Crystal record: Ga3Al3P2As4 (Pmm2)

The starting structure is that of GaAs (F-43m), with 1/3 of the As replaced by P and 1/2 of the Ga replaced by Al in one ordered arrangement.

Our DFT code relaxed the cell in r2SCAN, with our DFT code's soft PAW datasets, plane waves to 500 eV, Gaussian smearing of 0.02 eV. A copy was also relaxed with PBEsol (our DFT code).

Computing times, on virtual CPUs of a shared AMD EPYC server
Method | k-points | One run
r2SCAN (our DFT code) | 7×2×5 | 80 s on 1 CPU
r2SCAN (VASP) | 7×2×5 | not given
PBEsol (our DFT code) | 7×2×5 | 38 s on 1 CPU
revTPSS (VASP) | 7×2×5 | not given
HSE06 (our DFT code) | 3×1×2 | 46 s on 1 CPU
One run is the wall time to compute the 12-atom cell from scratch, at fixed geometry with those k-points, plus any analysis of its bands, orbitals and charges, which differs between methods. Semilocal runs correct the energies, forces and stresses of HSE06 (our DFT code) for a coarse k-mesh, and a single run's time leaves them out.

The formation energy's elemental references include orthorhombic P. The hardness isn't simulated, but is estimated as 0.151 times the shear modulus, by Teter's empirical rule. In tests on known covalent crystals, that was typically within 20% of the measured hardness, and at times 50% off. It leaves out the hardening of real samples by alloying, dopants and other defects.

The crystal is orthorhombic (Pmm2). Its primitive cell in JSON:
{"lattice_angstrom": [[3.9622, 0.0, 0.0], [0.0, 11.8904, 0.0], [0.0, 0.0, 5.5976]], "species": ["Al", "Al", "Al", "P", "P", "Ga", "Ga", "Ga", "As", "As", "As", "As"], "fractional": [[0.5, 0.337, 0.5047], [0.0, 0.5, 0.989], [0.5, 0.663, 0.5047], [0.0, 0.0, 0.2518], [0.5, 0.5, 0.75], [0.0, 0.8384, 0.0057], [0.0, 0.1616, 0.0057], [0.5, 0.0, 0.4902], [0.0, 0.3338, 0.2491], [0.0, 0.6662, 0.2491], [0.5, 0.8342, 0.7499], [0.5, 0.1658, 0.7499]]}

Property | Method and value
Formation energy (eV/atom) | r2SCAN gives −0.570, PBEsol gives −0.409
Bulk modulus (GPa) | PBEsol gives 76
Vickers hardness estimate (GPa) | PBEsol gives 6.6
Shear modulus (GPa) | PBEsol gives 44

The tight-binding model GFN1-xTB disagrees on the Vickers hardness estimate, giving 4.9 GPa.

At 0 K, PBEsol finds no imaginary vibration at the zone centre.